HfSeH2 (R-3m)

The starting structure is a calculated one from the Alexandria database (agm002071848).

Structure relaxed by HSE06+D3 in the program VASP. Relaxed separately: r2SCAN+D3(BJ) (our DFT code) and the machine-learned potential MACE-MPA-0+D3(BJ).

Computing times, on virtual CPUs of a shared AMD EPYC server
Method | k-points | One run
HSE06+D3 (VASP) | 5×5×5 | not given
r2SCAN+D3(BJ) (our DFT code) | 8×8×8 | 49 s on 1 CPU
r2SCAN+rVV10 (VASP) | 8×8×8 | not given
TASK (VASP) | 8×8×8 | not given
HSE12s+SOC (our DFT code) | 5×5×5 | 1.8 min on 6 CPUs
MACE-MPA-0+D3(BJ) | n/a | under 1 s on 1 CPU
One run is the wall time to compute the 8-atom cell from scratch, at fixed geometry with those k-points, plus any analysis of its bands, orbitals and charges, which differs between methods. Semilocal runs correct the energies, forces and stresses of HSE06+D3 (VASP) and HSE12s+SOC (our DFT code) for a coarse k-mesh, and a single run's time leaves them out.

HSE06+D3 (VASP): In tests on layered crystals, this functional mostly had a layer's own lattice within 1%, but put the layers 2 to 3% too far apart. The HSE06+D3 k-mesh is coarse, which can put its gap about 0.05 eV off.

The crystal is trigonal (R-3m). Its primitive cell in POSCAR format:
HfSeH2
1.0
-3.4562 0 0
1.7281 -2.9931 0
0 -1.9954 9.7759
H Se Hf
4 2 2
Direct
0.8154 0.6309 0.5537
0.1846 0.3691 0.4463
0.5422 0.0843 0.3735
0.4578 0.9157 0.6265
0.7227 0.4455 0.8318
0.2773 0.5545 0.1682
0.8853 0.7706 0.3441
0.1147 0.2294 0.6559

At 0 K, rVV10 in our DFT code finds no imaginary vibration at the zone centre.

Property | Method and value
Band gap (eV) | HSE06+D3 gives 1.27, r2SCAN+D3(BJ) gives 0.93
Formation energy (eV/atom) | r2SCAN+D3(BJ) gives −0.868, MACE-MPA-0+D3(BJ) gives −0.870
Volume per atom (Å³) | HSE06+D3 gives 12.64, r2SCAN+D3(BJ) gives 12.70, MACE-MPA-0+D3(BJ) gives 12.32
Bulk modulus (GPa) | MACE-MPA-0+D3(BJ) gives 56
Harmonic-mean electron mass (m_e) | HSE06+D3 gives 0.463, r2SCAN+D3(BJ) gives 0.496
Harmonic-mean hole mass (m_e) | HSE06+D3 gives 0.53, r2SCAN+D3(BJ) gives 0.59

In HSE06+D3 the gap is indirect. All-electron LDA in the program FLEUR disagrees on the harmonic-mean hole mass, giving 1.24 m_e. PBEsol in the program VASP disagrees on the band gap, giving 0.52 eV.